Relaxed structures: MgPd2Ag

One point defect at a time was put into MgPd2Ag: Mg vacancy; Ag-on-Mg antisite; Ag vacancy. The perfect cell has 32 atoms. Its lattice was held, and the atoms relaxed.

MgPd2Ag (P4/mmm), relaxed in r2SCAN:
{"group": "P4/mmm", "cell": {"a": 4.16, "c": 3.655}, "sites": [["Ag", "1c", 0.5, 0.5, 0], ["Mg", "1a", 0, 0, 0], ["Pd", "2e", 0, 0.5, 0.5]]}

MgPd2Ag (P4/mmm), relaxed in PBEsol:
{"group": "P4/mmm", "cell": {"a": 4.089, "c": 3.702}, "sites": [["Ag", "1c", 0.5, 0.5, 0], ["Mg", "1a", 0, 0, 0], ["Pd", "2e", 0, 0.5, 0.5]]}

MgPd2Ag (P4/mmm), relaxed in r2SCAN+rVV10+SOC:
{"group": "P4/mmm", "cell": {"a": 4.145, "c": 3.628}, "sites": [["Ag", "1c", 0.5, 0.5, 0], ["Mg", "1a", 0, 0, 0], ["Pd", "2e", 0, 0.5, 0.5]]}

A neutral Mg vacancy in MgPd2Ag (P4/mmm), 32-atom cell, relaxed in r2SCAN:
{"group": "I4/mmm", "cell": {"a": 8.32, "c": 14.619}, "sites": [["Ag", "8f", 0.25, 0.25, 0.25], ["Ag", "8h", 0.2452, 0.2452, 0], ["Mg", "2b", 0, 0, 0.5], ["Mg", "4c", 0, 0.5, 0], ["Mg", "4d", 0, 0.5, 0.25], ["Mg", "4e", 0, 0, 0.2522], ["Pd", "16n", 0, 0.2481, 0.1261], ["Pd", "16n", 0, 0.2503, 0.3767]]}

A neutral Mg vacancy in MgPd2Ag (P4/mmm), 32-atom cell, relaxed in PBEsol:
{"group": "I4/mmm", "cell": {"a": 8.179, "c": 14.807}, "sites": [["Ag", "8f", 0.25, 0.25, 0.25], ["Ag", "8h", 0.2453, 0.2453, 0], ["Mg", "2b", 0, 0, 0.5], ["Mg", "4c", 0, 0.5, 0], ["Mg", "4d", 0, 0.5, 0.25], ["Mg", "4e", 0, 0, 0.2521], ["Pd", "16n", 0, 0.2471, 0.1256], ["Pd", "16n", 0, 0.2506, 0.3765]]}

A neutral Mg vacancy in MgPd2Ag (P4/mmm), 32-atom cell, relaxed in r2SCAN+rVV10+SOC:
{"group": "I4/mmm", "cell": {"a": 8.291, "c": 14.51}, "sites": [["Ag", "8f", 0.25, 0.25, 0.25], ["Ag", "8h", 0.2455, 0.2455, 0], ["Mg", "2b", 0, 0, 0.5], ["Mg", "4c", 0, 0.5, 0], ["Mg", "4d", 0, 0.5, 0.25], ["Mg", "4e", 0, 0, 0.2522], ["Pd", "16n", 0, 0.2474, 0.1257], ["Pd", "16n", 0, 0.2505, 0.3766]]}

A neutral Ag-on-Mg antisite in MgPd2Ag (P4/mmm), 32-atom cell, relaxed in r2SCAN:
{"group": "I4/mmm", "cell": {"a": 8.32, "c": 14.619}, "sites": [["Ag", "2a", 0, 0, 0], ["Ag", "8f", 0.25, 0.25, 0.25], ["Ag", "8h", 0.2487, 0.2487, 0], ["Mg", "2b", 0, 0, 0.5], ["Mg", "4c", 0, 0.5, 0], ["Mg", "4d", 0, 0.5, 0.25], ["Mg", "4e", 0, 0, 0.2499], ["Pd", "16n", 0, 0.2494, 0.3753], ["Pd", "16n", 0, 0.2527, 0.1265]]}

A neutral Ag-on-Mg antisite in MgPd2Ag (P4/mmm), 32-atom cell, relaxed in PBEsol:
{"group": "I4/mmm", "cell": {"a": 8.179, "c": 14.807}, "sites": [["Ag", "2a", 0, 0, 0], ["Ag", "8f", 0.25, 0.25, 0.25], ["Ag", "8h", 0.249, 0.249, 0], ["Mg", "2b", 0, 0, 0.5], ["Mg", "4c", 0, 0.5, 0], ["Mg", "4d", 0, 0.5, 0.25], ["Mg", "4e", 0, 0, 0.25], ["Pd", "16n", 0, 0.2497, 0.3752], ["Pd", "16n", 0, 0.2514, 0.126]]}

A neutral Ag-on-Mg antisite in MgPd2Ag (P4/mmm), 32-atom cell, relaxed in r2SCAN+rVV10+SOC:
{"group": "I4/mmm", "cell": {"a": 8.291, "c": 14.51}, "sites": [["Ag", "2a", 0, 0, 0], ["Ag", "8f", 0.25, 0.25, 0.25], ["Ag", "8h", 0.2487, 0.2487, 0], ["Mg", "2b", 0, 0, 0.5], ["Mg", "4c", 0, 0.5, 0], ["Mg", "4d", 0, 0.5, 0.25], ["Mg", "4e", 0, 0, 0.25], ["Pd", "16n", 0, 0.2494, 0.3753], ["Pd", "16n", 0, 0.2524, 0.1264]]}

A neutral Ag vacancy in MgPd2Ag (P4/mmm), 32-atom cell, relaxed in r2SCAN:
{"group": "I4/mmm", "cell": {"a": 8.32, "c": 14.619}, "sites": [["Ag", "2a", 0, 0, 0], ["Ag", "4c", 0, 0.5, 0], ["Ag", "4d", 0, 0.5, 0.25], ["Ag", "4e", 0, 0, 0.249], ["Mg", "8f", 0.25, 0.25, 0.25], ["Mg", "8h", 0.247, 0.247, 0.5], ["Pd", "16n", 0, 0.2441, 0.3774], ["Pd", "16n", 0, 0.251, 0.1244]]}

A neutral Ag vacancy in MgPd2Ag (P4/mmm), 32-atom cell, relaxed in PBEsol:
{"group": "I4/mmm", "cell": {"a": 8.179, "c": 14.807}, "sites": [["Ag", "2a", 0, 0, 0], ["Ag", "4c", 0, 0.5, 0], ["Ag", "4d", 0, 0.5, 0.25], ["Ag", "4e", 0, 0, 0.2489], ["Mg", "8f", 0.25, 0.25, 0.25], ["Mg", "8h", 0.246, 0.246, 0.5], ["Pd", "16n", 0, 0.2449, 0.3766], ["Pd", "16n", 0, 0.251, 0.1242]]}

A neutral Ag vacancy in MgPd2Ag (P4/mmm), 32-atom cell, relaxed in r2SCAN+rVV10+SOC:
{"group": "I4/mmm", "cell": {"a": 8.291, "c": 14.51}, "sites": [["Ag", "2a", 0, 0, 0], ["Ag", "4c", 0, 0.5, 0], ["Ag", "4d", 0, 0.5, 0.25], ["Ag", "4e", 0, 0, 0.2491], ["Mg", "8f", 0.25, 0.25, 0.25], ["Mg", "8h", 0.2475, 0.2475, 0.5], ["Pd", "16n", 0, 0.2437, 0.3778], ["Pd", "16n", 0, 0.251, 0.1245]]}
